Magnetic moments of CaNi4Si (P6/mmm)

The starting structure is that of LuNi4B (P6/mmm), with Lu replaced by Ca, and B replaced by Si.

Method
VASP relaxed the atoms and the lattice in PBE, with PBE PAW potentials (Si, Ca_pv, Ni_pv), a 520 eV cutoff, Gaussian smearing of 0.1 eV and 6×6×4 k-points along the computed cell's own vectors. The spins are collinear and spin–orbit coupling is left out, so no moment has an orbital part. An atom's moment is the part within a sphere round it, so the atoms' moments needn't add up to the cell's.

Computing times, on virtual CPUs of a shared Intel Xeon server
Method | k-points | Work | Runs | Total CPU time
PBE (VASP) | 6×6×4 | 1 cell of 12 atoms, relaxed | 6 | 6.5 h
A total includes any relaxation, mostly from another method's geometry, and further runs for band edges, spin states, other properties or references, whose cells and meshes can differ.

The PBE formation energy is against the pure elements, each relaxed by the same method, and has no fitted corrections. In a test on known compounds, such values lay typically 0.05 eV per atom from measured enthalpies, and over 0.18 in one case of ten. It doesn't show whether the crystal is stable against other compounds.

Structure
The crystal is hexagonal, P6/mmm (No. 191), with a = 5.095 Å, c = 7.426 Å. These and the sites are of the conventional cell, and the computed one has 12 atoms.

Element | Site | Position | Spin moment in PBE (μB)
Si | 2d | 1/3, 2/3, 1/2 | 0.00
Ca | 1a | 0, 0, 0 | 0.00
Ca | 1b | 0, 0, 1/2 | 0.00
Ni | 2c | 1/3, 2/3, 0 | 0.00
Ni | 6i | 0, 1/2, 0.2632 | 0.00

Results
Net spin moment of the 12-atom cell: PBE gives 0.00 μB
Formation energy: PBE gives −0.377 eV/atom
Volume: PBE gives 13.91 Å³ per atom

In PBE the state given has no atom with a moment of 0.1 μB or more, and no gap or one of under 0.1 eV. Its spins started with sizes of 1.5 μB on Ni. The crystal was first relaxed from a start with parallel spins, and two other patterns of signs were then tried at that geometry. Both ended with much the same moments as the first. An order that wasn't tried may lie lower. The relaxation kept the symmetry of the atoms and their starting spins. Any distortions of under 0.02 Å were then averaged out.